Relaxed structures: Mg2Cd2S3Se

In strained Mg2Cd2S3Se, one Se atom in 4 was replaced by Br, Sb or I. All runs used one cell of 32 atoms, in which the atoms and the lattice normal to the strained plane relaxed.

Mg2Cd2S3Se (Cmmm), under -1% of biaxial strain in the (010) plane ({001} on the underlying tetragonal axes), relaxed in PBE (VASP):
{"group": "Cmmm", "cell": {"a": 7.623, "b": 10.991, "c": 3.81}, "sites": [["Cd", "4i", 0, 0.2476, 0], ["Mg", "4h", 0.2423, 0, 0.5], ["S", "2a", 0, 0, 0], ["S", "4f", 0.25, 0.25, 0.5], ["Se", "2b", 0, 0.5, 0]]}

Br substituting for Se in Mg2Cd2S3Se (Cmmm), under -1% of biaxial strain in the (010) plane ({001} on the underlying tetragonal axes), 1 in 4, relaxed in PBE (VASP):
{"group": "Immm", "cell": {"a": 7.623, "b": 11.087, "c": 15.238}, "sites": [["Br", "2b", 0, 0.5, 0.5], ["Cd", "4g", 0, 0.247, 0], ["Cd", "4h", 0, 0.2384, 0.5], ["Cd", "8l", 0, 0.2488, 0.25], ["Mg", "8m", 0.2296, 0, 0.1312], ["Mg", "8m", 0.2448, 0, 0.3755], ["S", "2a", 0, 0, 0], ["S", "2c", 0, 0, 0.5], ["S", "4i", 0, 0, 0.2551], ["S", "16o", 0.2489, 0.256, 0.3758], ["Se", "2d", 0, 0.5, 0], ["Se", "4j", 0, 0.5, 0.2504]]}

Sb substituting for Se in Mg2Cd2S3Se (Cmmm), under -1% of biaxial strain in the (010) plane ({001} on the underlying tetragonal axes), 1 in 4, spin-polarized, relaxed in PBE (VASP):
{"group": "Immm", "cell": {"a": 7.623, "b": 11.085, "c": 15.238}, "sites": [["Cd", "4g", 0, 0.2469, 0], ["Cd", "4h", 0, 0.2436, 0.5], ["Cd", "8l", 0, 0.2503, 0.2524], ["Mg", "8m", 0.2332, 0, 0.1313], ["Mg", "8m", 0.2456, 0, 0.376], ["S", "2a", 0, 0, 0], ["S", "2c", 0, 0, 0.5], ["S", "4i", 0, 0, 0.2521], ["S", "16o", 0.2462, 0.2537, 0.1262], ["Sb", "2b", 0, 0.5, 0.5], ["Se", "2d", 0, 0.5, 0], ["Se", "4j", 0, 0.5, 0.2483]]}

I substituting for Se in Mg2Cd2S3Se (Cmmm), under -1% of biaxial strain in the (010) plane ({001} on the underlying tetragonal axes), 1 in 4, relaxed in PBE (VASP):
{"group": "Immm", "cell": {"a": 7.623, "b": 11.171, "c": 15.238}, "sites": [["Cd", "4g", 0, 0.2467, 0], ["Cd", "4h", 0, 0.234, 0.5], ["Cd", "8l", 0, 0.2502, 0.2509], ["I", "2b", 0, 0.5, 0.5], ["Mg", "8m", 0.2237, 0, 0.1344], ["Mg", "8m", 0.2474, 0, 0.3757], ["S", "2a", 0, 0, 0], ["S", "2c", 0, 0, 0.5], ["S", "4i", 0, 0, 0.2567], ["S", "16o", 0.2492, 0.2462, 0.1248], ["Se", "2d", 0, 0.5, 0], ["Se", "4j", 0, 0.5, 0.2506]]}
